Computed properties of TaTi5C2 (Pm)

TaTi5C2 was derived from Nb3C (Pmmn) by replacing 83.3% of the Nb by Ti in an ordered pattern, then replacing Nb by Ta.

We optimised the atoms and lattice with plane-wave PBEsol in GPAW, keeping the symmetry. We then ran r2SCAN (VASP) on the result. For comparison we relaxed it with the machine-learned potential PET-OMat-S.

Computing times, on virtual CPUs of a shared Intel Xeon server
Method | k-points | One run
PBEsol (GPAW) | 9×5×13 | 3.5 min on 8 CPUs
r2SCAN (VASP) | 9×5×13 | not given
PET-OMat-S | n/a | under 1 s on 1 CPU
One run is the wall time to compute the 8-atom cell from scratch, at fixed geometry with those k-points, plus any analysis of its bands, orbitals and charges, which differs between methods.

The relaxed crystal lies within 0.1 Å of the higher symmetry Pmm2. In a test of crystals so near a higher symmetry, about one in twenty had stopped over 1 meV per atom short of its minimum. The formation energy's elemental references include diamond-cubic C. The density of states is a broadened average over interpolated bands, and can be 20% or more from the value at the Fermi level itself.

Monoclinic, Pm (No. 6), with a = 3.067 Å, b = 4.155 Å, c = 8.981 Å, β = 90.2°
C 1a (0.250, 0, 0.497), 1b (0.750, 1/2, 0.005)
Ti 1a (0.750, 0, 0.000), 1b (0.250, 1/2, 0.500), 1a (0.749, 0, 0.342), 1b (0.251, 1/2, 0.159), 1a (0.752, 0, 0.659)
Ta 1b (0.248, 1/2, 0.837)

Method | Formation energy (eV/atom) | Volume per atom (Å³) | Bulk modulus (GPa) | Density of states at E_F (states/eV per atom)
PBEsol | −0.440 | 14.31 | n/a | 0.81
PET-OMat-S | −0.437 | 14.67 | 143 | n/a
r2SCAN | n/a | n/a | n/a | 0.71

It has no band gap in PBEsol, and the states at the Fermi level are mainly Ti d.

At 0 K, PET-OMat-S finds no imaginary vibration in a supercell of 64 atoms.